Computed properties of Ag2Au6GaSb (C2)

Ag2Au6GaSb was built from AgAu3Sn (C2/c) by replacing Sn by Sb, then replacing 50% of the Sb by In in an ordered pattern, then replacing In by Ga.

The geometry is from PBEsol (our DFT code, 420 eV cutoff) under symmetry constraints. Values from the hybrid HSE06 (our DFT code), the machine-learned potential PET-OMAD-S and r2SCAN (VASP) follow a separate relaxation.

Computing times, on virtual CPUs of a shared AMD EPYC server
Method | k-points | One run
PBEsol (our DFT code) | 7×7×6 | 2 min on 1 CPU
OFR2 (VASP) | 7×7×6 | not given
r2SCAN (VASP) | 7×7×6 | not given
HSE06 (our DFT code) | 7×7×6 | 5.4 min on 12 CPUs
HISS (our DFT code) | 7×7×6 | 2.1 min on 12 CPUs
PET-OMAD-S | n/a | under 1 s on 1 CPU
One run is the wall time to compute the 10-atom cell from scratch, at fixed geometry with those k-points, plus any analysis of its bands, orbitals and charges, which differs between methods.

HSE06 tends to make a metal's bands too wide and its moments too large, so a GGA is often nearer to measurement. The density of states is a broadened average over interpolated bands, and can be 20% or more from the value at the Fermi level itself.

The crystal is monoclinic (C2). Its primitive cell in extended XYZ format, in Å:
10
Lattice="2.4859 -7.4149 0.0431 2.4859 7.4149 0.0431 -1.4362 0 4.7378" pbc="T T T"
Ag 1.409 -5.202 3.596
Ag 2.127 5.242 1.228
Ga 1.409 -2.191 3.596
Sb 2.127 2.201 1.228
Au 1.409 0.676 3.596
Au 2.127 -0.827 1.228
Au 1.409 3.791 3.596
Au 2.127 -3.646 1.228
Au 1.409 6.656 3.596
Au 2.127 -6.699 1.228

Method | Formation energy (eV/atom) | Volume per atom (Å³) | Density of states at E_F (states/eV per atom)
PBEsol | −0.039 | 17.56 | 0.29
HSE06 | −0.033 | 18.21 | 0.22
PET-OMAD-S | −0.028 | 17.53 | n/a
r2SCAN | −0.009 | 18.18 | 0.26

It has no band gap in PBEsol. It has none in HSE06 or HISS either.

At 0 K, PET-OMAD-S finds almost no stiffness against one strain.